Relaxed structures: TiFe2

Biaxial strain was applied to TiFe2 in the (0001) plane. Positive strain is tensile. The atoms and the rest of the lattice relaxed, so that the only stress is the imposed one.

TiFe2 (P63/mmc), spin-polarized, relaxed in RPBE (VASP) (doubtful):
{"group": "P6_3/mmc", "cell": {"a": 4.837, "c": 7.84}, "sites": [["Fe", "2a", 0, 0, 0], ["Fe", "6h", 0.1694, 0.3388, 0.75], ["Ti", "4f", "1/3", "2/3", 0.0615]]}

TiFe2 (P63/mmc), -0.8% biaxial strain in the (0001) plane, spin-polarized, relaxed in LDA (our DFT code):
{"group": "P6_3/mmc", "cell": {"a": 4.55, "c": 7.607}, "sites": [["Fe", "2a", 0, 0, 0], ["Fe", "6h", 0.1708, 0.3416, 0.75], ["Ti", "4f", "1/3", "2/3", 0.066]]}

TiFe2 (P63/mmc), -0.8% biaxial strain in the (0001) plane, spin-polarized, relaxed in RPBE (VASP) (doubtful):
{"group": "P6_3/mmc", "cell": {"a": 4.798, "c": 7.872}, "sites": [["Fe", "2a", 0, 0, 0], ["Fe", "6h", 0.1693, 0.3386, 0.75], ["Ti", "4f", "1/3", "2/3", 0.0619]]}

TiFe2 (P63/mmc), -1.6% biaxial strain in the (0001) plane, spin-polarized, relaxed in LDA (our DFT code):
{"group": "P6_3/mmc", "cell": {"a": 4.513, "c": 7.659}, "sites": [["Fe", "2a", 0, 0, 0], ["Fe", "6h", 0.1707, 0.3414, 0.75], ["Ti", "4f", "1/3", "2/3", 0.0667]]}

TiFe2 (P63/mmc), -1.6% biaxial strain in the (0001) plane, spin-polarized, relaxed in RPBE (VASP) (doubtful):
{"group": "P6_3/mmc", "cell": {"a": 4.759, "c": 7.905}, "sites": [["Fe", "2a", 0, 0, 0], ["Fe", "6h", 0.1692, 0.3383, 0.75], ["Ti", "4f", "1/3", "2/3", 0.0624]]}

TiFe2 (P63/mmc), -2.4% biaxial strain in the (0001) plane, spin-polarized, relaxed in LDA (our DFT code):
{"group": "P6_3/mmc", "cell": {"a": 4.477, "c": 7.708}, "sites": [["Fe", "2a", 0, 0, 0], ["Fe", "6h", 0.1708, 0.3416, 0.75], ["Ti", "4f", "1/3", "2/3", 0.0675]]}

TiFe2 (P63/mmc), -2.4% biaxial strain in the (0001) plane, spin-polarized, relaxed in RPBE (VASP) (doubtful):
{"group": "P6_3/mmc", "cell": {"a": 4.721, "c": 7.936}, "sites": [["Fe", "2a", 0, 0, 0], ["Fe", "6h", 0.1689, 0.3379, 0.75], ["Ti", "4f", "1/3", "2/3", 0.063]]}

TiFe2 (P63/mmc), -2.4% biaxial strain in the (0001) plane, other dimensions held, spin-polarized, relaxed in LDA (our DFT code):
{"group": "P6_3/mmc", "cell": {"a": 4.477, "c": 7.553}, "sites": [["Fe", "2a", 0, 0, 0], ["Fe", "6h", 0.1715, 0.343, 0.75], ["Ti", "4f", "1/3", "2/3", 0.0667]]}

TiFe2 (P63/mmc), -2.4% biaxial strain in the (0001) plane, other dimensions held, spin-polarized, relaxed in RPBE (VASP) (doubtful):
{"group": "P6_3/mmc", "cell": {"a": 4.721, "c": 7.84}, "sites": [["Fe", "2a", 0, 0, 0], ["Fe", "6h", 0.1691, 0.3381, 0.75], ["Ti", "4f", "1/3", "2/3", 0.0628]]}
